Crystal record: KNaLiP (R3m)

The starting structure is a calculated one from the Alexandria database (agm005192608).

r2SCAN: meta-GGA DFT (VASP), gave the structure
HSE06: hybrid DFT (VASP), at the r2SCAN geometry

Computing times, on virtual CPUs of a shared Intel Xeon server
Method | k-points | One run
r2SCAN (VASP) | 10×10×10 | 4.3 min on 1 CPU
TPSS (VASP) | 10×10×10 | 13 min on 1 CPU
OFR2 (VASP) | 10×10×10 | 3 min on 2 CPUs
HSE06 (VASP) | 6×6×6 | 4.6 min on 16 CPUs
HSEsol (VASP) | 6×6×6 | 4.3 min on 12 CPUs
One run is the wall time to compute the 4-atom cell from scratch, at fixed geometry with those k-points, plus any analysis of its bands, orbitals and charges, which differs between methods.

The formation energy's elemental references include orthorhombic P. A mobility here is the drift mobility that phonons alone allow, with no impurities, defects or alloy disorder; a Hall mobility can be 0.6 to 2 times that. It is from the Boltzmann equation at the r2SCAN geometry, with bands fitted to a separate HSE06 run and spin–orbit coupling added. The phonons and couplings are PBEsol's, as the program for them takes no meta-GGA. The phonons are adjusted to match the speeds of sound and zone-centre vibrations of r2SCAN (VASP), and PBEsol's permittivity is lowered by a rule tuned to measured ones. In tests with r2SCAN the mobility was 0.7 to 1.2 times the highest measured one for the purest crystals (Si, Ge, GaAs and InP). Across 33 crystals this ratio was typically 1.3, as it was with PBEsol, and between 0.8 and 5 in four cases out of five. A change of under about 10% can be numerical.

Band gap (eV): r2SCAN gives 0.51, HSE06 gives 0.74
Formation energy (eV/atom): r2SCAN gives −0.501
Volume per atom (Å³): r2SCAN gives 26.33
Electron mobility at 300 K (mean over directions), in cm²/(V s): r2SCAN gives 271

In r2SCAN the gap is nearly direct; the valence edge is mainly P p; the conduction edge is mainly P s and K s. LDA in the program GPAW disagrees on the band gap, giving 0.07 eV. Local-orbital PBEsol in the program SIESTA disagrees on the band gap, giving 0.12 eV.

At 0 K, r2SCAN finds no imaginary vibration at the zone centre.

The crystal is trigonal (R3m). Its primitive cell in fractional coordinates:
a, b, c = 4.591, 4.591, 6.349 Å; α, β, γ = 111.2°, 90°, 60°
Li 0.5404 0.9192 0.3788
Na 0.8154 0.3692 0.5539
P 0.206 0.5881 0.3821
K 0.0002 0.9995 0.9993